Orthorhombic Hf3ZrN2 from first principles

This crystal was modelled from Hf3ZrN2 (Amm2; itself made from Hf2N by substitution) by rearranging the Zr and Hf atoms into a pattern of space group Imma.

The geometry is from PBE (420 eV cutoff) under symmetry constraints. Values from the machine-learned potential SevenNet-l3i5 follow a separate relaxation.

Computing times, on virtual CPUs of a shared Intel Xeon (Granite Rapids) server
Method | k-points | One run
PBE | 6×6×6 | 2.5 min on 1 CPU
r2SCAN | 6×6×6 | 3.7 min on 2 CPUs
SevenNet-l3i5 | n/a | under 1 s on 1 CPU
One run is the wall time to compute the 12-atom cell from scratch, at fixed geometry with those k-points, plus any analysis of its bands, orbitals and charges, which differs between methods.

A machine-learned potential finds that this structure, once disturbed, distorts and gains at least 5 meV per atom. The density of states is a broadened average over interpolated bands, and can be 20% or more from the value at the Fermi level itself. The k-mesh alone can make changes of about 3% in the density of states, so its trend here is hardly resolved.

data_Hf3ZrN2
_symmetry_space_group_name_H-M 'Imma'
_symmetry_Int_Tables_number 74
_cell_length_a 6.547
_cell_length_b 7.567
_cell_length_c 7.621
_cell_angle_alpha 90
_cell_angle_beta 90
_cell_angle_gamma 90
loop_
_atom_site_label
_atom_site_fract_x
_atom_site_fract_y
_atom_site_fract_z
N1 0.25 0.25 0.75
N2 0 0.25 0.2467
Zr1 0 0.25 0.5444
Hf1 0 0.75 0.0471
Hf2 0.25 0.0456 0.25

Property | PBE | SevenNet-l3i5
Formation energy (eV/atom) | −1.205 | −1.272
Volume per atom (Å³) | 15.73 | 15.76
Bulk modulus (GPa) | n/a | 176
Density of states within 0.4 eV of E_F (states/eV per atom) | 0.44 | n/a

It has no band gap in PBE, and the states at the Fermi level are mainly Hf d and Zr d.

At 0 K, SevenNet-l3i5 finds no imaginary vibration at the zone centre.